Crystal record: Ti2TaMoS8 (Imm2)

The starting structure is that of MoS2 (P6_3/mmc), with 1/2 of the Mo replaced by Ti and 1/4 of the Mo replaced by Ta in one ordered arrangement.

The geometry is from rev-vdW-DF2 (VASP, 500 eV cutoff) under symmetry constraints. Single-point runs followed with r2SCAN+D3(BJ) (VASP).

Computing times, on virtual CPUs of a shared Intel Xeon server
Method | k-points | One run
rev-vdW-DF2 (VASP) | 10×10×10 | not given
r2SCAN+D3(BJ) (VASP) | 10×10×10 | not given
PBEsol+DMFT (w2dynamics) | 10×10×10 | 20 min on 16 CPUs
One run is the wall time to compute the 12-atom cell from scratch, at fixed geometry with those k-points, plus any analysis of its bands, orbitals and charges, which differs between methods. DMFT's k-points and times are for primitive cells, which can have fewer atoms, and one run covers its bands and all the iterations of its loop.

The formation energy's elemental references include the S8 molecule. The density of states is a broadened average over interpolated bands, and can be 20% or more from the value at the Fermi level itself. A review of the runs doubts the density of states, as the average over energy may be far from the value at the Fermi level itself, and can even change the other way.

data_Ti2TaMoS8
_symmetry_space_group_name_H-M 'Imm2'
_symmetry_Int_Tables_number 44
_cell_length_a 3.286
_cell_length_b 24.137
_cell_length_c 5.694
_cell_angle_alpha 90
_cell_angle_beta 90
_cell_angle_gamma 90
loop_
_atom_site_label
_atom_site_fract_x
_atom_site_fract_y
_atom_site_fract_z
S1 0 0.0646 0.6623
S2 0 0.1877 0.3318
S3 0 0.3132 0.3363
S4 0 0.4364 0.6702
Ti1 0 0.2478 0.6673
Mo1 0 0 0.3339
Ta1 0 0.5 0.3302

Formation energy (eV/atom): rev-vdW-DF2 gives −1.212
Volume per atom (Å³): rev-vdW-DF2 gives 18.82
Density of states within 0.4 eV of E_F (states/eV per atom): rev-vdW-DF2 gives 0.46, r2SCAN+D3(BJ) gives 0.35

It has no band gap in rev-vdW-DF2, and the states at the Fermi level are mainly Ti d, Mo d and S p. Dynamical mean-field theory (PBEsol+DMFT in w2dynamics; U = 3.2 eV and J = 0.53 eV on Mo d; U = 3.7 eV and J = 0.57 eV on Ti d; a static U of 3 eV on S p) describes the paramagnet at 600 K. Such results depend on U and J, and some true Mott insulators stay metals. The paramagnet is a Fermi liquid. It has a mass enhancement of 1.1 and no large unscreened d moment.